Relaxed structures: BaPdAgSb2

Superlattices of BaPdAgSb2 and BaPdAgBi2 were built with (110) interfaces. Each has n planes of Sb and then n of Bi, and n was varied. Indices refer to the conventional cell of the ordered crystal (P4/nmm). Each stands free: its atoms and lattice relaxed, so the two kinds of layer share one in-plane lattice. The two pure crystals are given unstrained, in the same structure.

BaPdAgSb2 (P4/nmm), relaxed in PBEsol (VASP):
{"group": "P4/nmm", "origin": 2, "cell": {"a": 4.743, "c": 10.982}, "sites": [["Ag", "2a", 0.25, 0.75, 0], ["Ba", "2c", 0.25, 0.25, 0.7485], ["Pd", "2c", 0.25, 0.25, 0.383], ["Sb", "2b", 0.25, 0.75, 0.5], ["Sb", "2c", 0.25, 0.25, 0.1403]]}

BaPdAgBiSb (P4/nmm), 1 + 1 superlattice, relaxed in PBEsol (VASP):
{"group": "P4/nmm", "origin": 2, "cell": {"a": 4.792, "c": 11.196}, "sites": [["Ag", "2a", 0.25, 0.75, 0], ["Ba", "2c", 0.25, 0.25, 0.2437], ["Bi", "2b", 0.25, 0.75, 0.5], ["Pd", "2c", 0.25, 0.25, 0.6297], ["Sb", "2c", 0.25, 0.25, 0.8641]]}

BaPdAgBiSb (Pma2), 2 + 2 superlattice, relaxed in PBEsol (VASP):
{"group": "Pma2", "cell": {"a": 6.805, "b": 11.097, "c": 6.822}, "sites": [["Ag", "2a", 0, 0, 0.5238], ["Ag", "2a", 0, 0, 0.9761], ["Ba", "2c", 0.25, 0.2533, 0.7474], ["Ba", "2c", 0.25, 0.7529, 0.2521], ["Bi", "2b", 0, 0.5, 0.001], ["Bi", "2c", 0.25, 0.1339, 0.2502], ["Pd", "2c", 0.25, 0.3822, 0.2648], ["Pd", "2c", 0.25, 0.6183, 0.7355], ["Sb", "2b", 0, 0.5, 0.4994], ["Sb", "2c", 0.25, 0.8549, 0.7496]]}

BaPdAgBi2 (P4/nmm), relaxed in PBEsol (VASP):
{"group": "P4/nmm", "origin": 2, "cell": {"a": 4.87, "c": 11.285}, "sites": [["Ag", "2a", 0.25, 0.75, 0], ["Ba", "2c", 0.25, 0.25, 0.7511], ["Bi", "2b", 0.25, 0.75, 0.5], ["Bi", "2c", 0.25, 0.25, 0.1391], ["Pd", "2c", 0.25, 0.25, 0.3797]]}
